Relaxed structures: ZrNbAlC

In ZrNbAlC, every Al atom was replaced by Si, Ga or Ru. Each began in the structure of ZrNbAlC, and the atoms and the lattice relaxed within its symmetry.

ZrNbAlC (P-6m2), relaxed in LDA (GPAW):
{"group": "P-6m2", "cell": {"a": 3.147, "c": 14.109}, "sites": [["Al", "1a", 0, 0, 0], ["Al", "1d", "1/3", "2/3", 0.5], ["C", "2i", "2/3", "1/3", 0.2394], ["Nb", "2h", "1/3", "2/3", 0.1551], ["Zr", "2g", 0, 0, 0.3321]]}

ZrNbAlC (P-6m2), relaxed in r2SCAN+SOC (our DFT code):
{"group": "P-6m2", "cell": {"a": 3.196, "c": 14.294}, "sites": [["Al", "1a", 0, 0, 0], ["Al", "1d", "1/3", "2/3", 0.5], ["C", "2i", "2/3", "1/3", 0.2395], ["Nb", "2h", "1/3", "2/3", 0.1548], ["Zr", "2g", 0, 0, 0.3326]]}

ZrNbAlC (P-6m2), relaxed in r2SCAN-L (VASP):
{"group": "P-6m2", "cell": {"a": 3.199, "c": 14.228}, "sites": [["Al", "1a", 0, 0, 0], ["Al", "1d", "1/3", "2/3", 0.5], ["C", "2i", "2/3", "1/3", 0.2395], ["Nb", "2h", "1/3", "2/3", 0.1542], ["Zr", "2g", 0, 0, 0.3333]]}

ZrNbAlC (P-6m2), relaxed in HISS (our DFT code):
{"group": "P-6m2", "cell": {"a": 3.173, "c": 14.232}, "sites": [["Al", "1a", 0, 0, 0], ["Al", "1d", "1/3", "2/3", 0.5], ["C", "2i", "2/3", "1/3", 0.2396], ["Nb", "2h", "1/3", "2/3", 0.1552], ["Zr", "2g", 0, 0, 0.3322]]}

ZrNbAlC (P-6m2), relaxed in HSE06 (our DFT code):
{"group": "P-6m2", "cell": {"a": 3.181, "c": 14.258}, "sites": [["Al", "1a", 0, 0, 0], ["Al", "1d", "1/3", "2/3", 0.5], ["C", "2i", "2/3", "1/3", 0.2396], ["Nb", "2h", "1/3", "2/3", 0.1552], ["Zr", "2g", 0, 0, 0.332]]}

ZrNbSiC (P-6m2), relaxed in PBEsol (our DFT code):
{"group": "P-6m2", "cell": {"a": 3.223, "c": 12.997}, "sites": [["C", "2i", "2/3", "1/3", 0.2372], ["Nb", "2h", "1/3", "2/3", 0.1453], ["Si", "1a", 0, 0, 0], ["Si", "1d", "1/3", "2/3", 0.5], ["Zr", "2g", 0, 0, 0.3378]]}

ZrNbSiC (P-6m2), relaxed in LDA (GPAW):
{"group": "P-6m2", "cell": {"a": 3.197, "c": 12.919}, "sites": [["C", "2i", "2/3", "1/3", 0.2372], ["Nb", "2h", "1/3", "2/3", 0.1456], ["Si", "1a", 0, 0, 0], ["Si", "1d", "1/3", "2/3", 0.5], ["Zr", "2g", 0, 0, 0.3377]]}

ZrNbSiC (P-6m2), relaxed in r2SCAN+SOC (our DFT code):
{"group": "P-6m2", "cell": {"a": 3.266, "c": 12.965}, "sites": [["C", "2i", "2/3", "1/3", 0.2367], ["Nb", "2h", "1/3", "2/3", 0.1438], ["Si", "1a", 0, 0, 0], ["Si", "1d", "1/3", "2/3", 0.5], ["Zr", "2g", 0, 0, 0.3375]]}

ZrNbSiC (P-6m2), relaxed in r2SCAN-L (VASP):
{"group": "P-6m2", "cell": {"a": 3.279, "c": 12.891}, "sites": [["C", "2i", "2/3", "1/3", 0.2367], ["Nb", "2h", "1/3", "2/3", 0.1432], ["Si", "1a", 0, 0, 0], ["Si", "1d", "1/3", "2/3", 0.5], ["Zr", "2g", 0, 0, 0.3379]]}

ZrNbSiC (P-6m2), relaxed in HISS (our DFT code):
{"group": "P-6m2", "cell": {"a": 3.235, "c": 12.925}, "sites": [["C", "2i", "2/3", "1/3", 0.2361], ["Nb", "2h", "1/3", "2/3", 0.1439], ["Si", "1a", 0, 0, 0], ["Si", "1d", "1/3", "2/3", 0.5], ["Zr", "2g", 0, 0, 0.3364]]}

ZrNbSiC (P-6m2), relaxed in HSE06 (our DFT code):
{"group": "P-6m2", "cell": {"a": 3.242, "c": 12.954}, "sites": [["C", "2i", "2/3", "1/3", 0.2363], ["Nb", "2h", "1/3", "2/3", 0.1441], ["Si", "1a", 0, 0, 0], ["Si", "1d", "1/3", "2/3", 0.5], ["Zr", "2g", 0, 0, 0.3365]]}

ZrNbGaC (P-6m2), relaxed in LDA (GPAW):
{"group": "P-6m2", "cell": {"a": 3.163, "c": 13.697}, "sites": [["C", "2i", "2/3", "1/3", 0.2403], ["Ga", "1a", 0, 0, 0], ["Ga", "1d", "1/3", "2/3", 0.5], ["Nb", "2h", "1/3", "2/3", 0.154], ["Zr", "2g", 0, 0, 0.3349]]}

ZrNbGaC (P-6m2), relaxed in r2SCAN+SOC (our DFT code):
{"group": "P-6m2", "cell": {"a": 3.218, "c": 13.882}, "sites": [["C", "2i", "2/3", "1/3", 0.2405], ["Ga", "1a", 0, 0, 0], ["Ga", "1d", "1/3", "2/3", 0.5], ["Nb", "2h", "1/3", "2/3", 0.154], ["Zr", "2g", 0, 0, 0.3351]]}

ZrNbGaC (P-6m2), relaxed in r2SCAN-L (VASP):
{"group": "P-6m2", "cell": {"a": 3.223, "c": 13.879}, "sites": [["C", "2i", "2/3", "1/3", 0.2405], ["Ga", "1a", 0, 0, 0], ["Ga", "1d", "1/3", "2/3", 0.5], ["Nb", "2h", "1/3", "2/3", 0.1539], ["Zr", "2g", 0, 0, 0.3354]]}

ZrNbGaC (P-6m2), relaxed in HISS (our DFT code):
{"group": "P-6m2", "cell": {"a": 3.192, "c": 13.862}, "sites": [["C", "2i", "2/3", "1/3", 0.2404], ["Ga", "1a", 0, 0, 0], ["Ga", "1d", "1/3", "2/3", 0.5], ["Nb", "2h", "1/3", "2/3", 0.1544], ["Zr", "2g", 0, 0, 0.3341]]}

ZrNbGaC (P-6m2), relaxed in HSE06 (our DFT code):
{"group": "P-6m2", "cell": {"a": 3.198, "c": 13.928}, "sites": [["C", "2i", "2/3", "1/3", 0.2404], ["Ga", "1a", 0, 0, 0], ["Ga", "1d", "1/3", "2/3", 0.5], ["Nb", "2h", "1/3", "2/3", 0.1546], ["Zr", "2g", 0, 0, 0.3339]]}

ZrNbRuC (P-6m2), relaxed in LDA (GPAW):
{"group": "P-6m2", "cell": {"a": 3.086, "c": 13.469}, "sites": [["C", "2i", "2/3", "1/3", 0.2421], ["Nb", "2h", "1/3", "2/3", 0.1519], ["Ru", "1a", 0, 0, 0], ["Ru", "1d", "1/3", "2/3", 0.5], ["Zr", "2g", 0, 0, 0.345]]}

ZrNbRuC (P-6m2), relaxed in r2SCAN+SOC (our DFT code):
{"group": "P-6m2", "cell": {"a": 3.146, "c": 13.643}, "sites": [["C", "2i", "2/3", "1/3", 0.2415], ["Nb", "2h", "1/3", "2/3", 0.1513], ["Ru", "1a", 0, 0, 0], ["Ru", "1d", "1/3", "2/3", 0.5], ["Zr", "2g", 0, 0, 0.3452]]}

ZrNbRuC (P-6m2), relaxed in r2SCAN-L (VASP):
{"group": "P-6m2", "cell": {"a": 3.152, "c": 13.699}, "sites": [["C", "2i", "2/3", "1/3", 0.2414], ["Nb", "2h", "1/3", "2/3", 0.1515], ["Ru", "1a", 0, 0, 0], ["Ru", "1d", "1/3", "2/3", 0.5], ["Zr", "2g", 0, 0, 0.3448]]}

ZrNbRuC (P-6m2), relaxed in HISS (our DFT code):
{"group": "P-6m2", "cell": {"a": 3.13, "c": 13.492}, "sites": [["C", "2i", "2/3", "1/3", 0.2407], ["Nb", "2h", "1/3", "2/3", 0.1501], ["Ru", "1a", 0, 0, 0], ["Ru", "1d", "1/3", "2/3", 0.5], ["Zr", "2g", 0, 0, 0.3455]]}

ZrNbRuC (P-6m2), relaxed in HSE06 (our DFT code):
{"group": "P-6m2", "cell": {"a": 3.133, "c": 13.532}, "sites": [["C", "2i", "2/3", "1/3", 0.2411], ["Nb", "2h", "1/3", "2/3", 0.1505], ["Ru", "1a", 0, 0, 0], ["Ru", "1d", "1/3", "2/3", 0.5], ["Zr", "2g", 0, 0, 0.3451]]}

ZrNbSiC (P-6m2), held on the lattice of ZrNbAlC, relaxed in r2SCAN (our DFT code):
{"group": "P-6m2", "cell": {"a": 3.195, "c": 14.296}, "sites": [["C", "2i", "2/3", "1/3", 0.2373], ["Nb", "2h", "1/3", "2/3", 0.15], ["Si", "1a", 0, 0, 0], ["Si", "1d", "1/3", "2/3", 0.5], ["Zr", "2g", 0, 0, 0.3353]]}

ZrNbSiC (P-6m2), held on the lattice of ZrNbAlC, relaxed in PBEsol (our DFT code):
{"group": "P-6m2", "cell": {"a": 3.172, "c": 14.227}, "sites": [["C", "2i", "2/3", "1/3", 0.2378], ["Nb", "2h", "1/3", "2/3", 0.1508], ["Si", "1a", 0, 0, 0], ["Si", "1d", "1/3", "2/3", 0.5], ["Zr", "2g", 0, 0, 0.3352]]}

ZrNbSiC (P-6m2), held on the lattice of ZrNbAlC, relaxed in LDA (GPAW):
{"group": "P-6m2", "cell": {"a": 3.147, "c": 14.109}, "sites": [["C", "2i", "2/3", "1/3", 0.2379], ["Nb", "2h", "1/3", "2/3", 0.1509], ["Si", "1a", 0, 0, 0], ["Si", "1d", "1/3", "2/3", 0.5], ["Zr", "2g", 0, 0, 0.3351]]}

ZrNbSiC (P-6m2), held on the lattice of ZrNbAlC, relaxed in r2SCAN+SOC (our DFT code):
{"group": "P-6m2", "cell": {"a": 3.196, "c": 14.294}, "sites": [["C", "2i", "2/3", "1/3", 0.2372], ["Nb", "2h", "1/3", "2/3", 0.15], ["Si", "1a", 0, 0, 0], ["Si", "1d", "1/3", "2/3", 0.5], ["Zr", "2g", 0, 0, 0.3353]]}

ZrNbSiC (P-6m2), held on the lattice of ZrNbAlC, relaxed in r2SCAN-L (VASP):
{"group": "P-6m2", "cell": {"a": 3.199, "c": 14.228}, "sites": [["C", "2i", "2/3", "1/3", 0.2369], ["Nb", "2h", "1/3", "2/3", 0.1491], ["Si", "1a", 0, 0, 0], ["Si", "1d", "1/3", "2/3", 0.5], ["Zr", "2g", 0, 0, 0.3357]]}

ZrNbSiC (P-6m2), held on the lattice of ZrNbAlC, relaxed in HISS (our DFT code):
{"group": "P-6m2", "cell": {"a": 3.173, "c": 14.232}, "sites": [["C", "2i", "2/3", "1/3", 0.2364], ["Nb", "2h", "1/3", "2/3", 0.1493], ["Si", "1a", 0, 0, 0], ["Si", "1d", "1/3", "2/3", 0.5], ["Zr", "2g", 0, 0, 0.3342]]}

ZrNbSiC (P-6m2), held on the lattice of ZrNbAlC, relaxed in HSE06 (our DFT code):
{"group": "P-6m2", "cell": {"a": 3.181, "c": 14.259}, "sites": [["C", "2i", "2/3", "1/3", 0.2366], ["Nb", "2h", "1/3", "2/3", 0.1494], ["Si", "1a", 0, 0, 0], ["Si", "1d", "1/3", "2/3", 0.5], ["Zr", "2g", 0, 0, 0.3343]]}
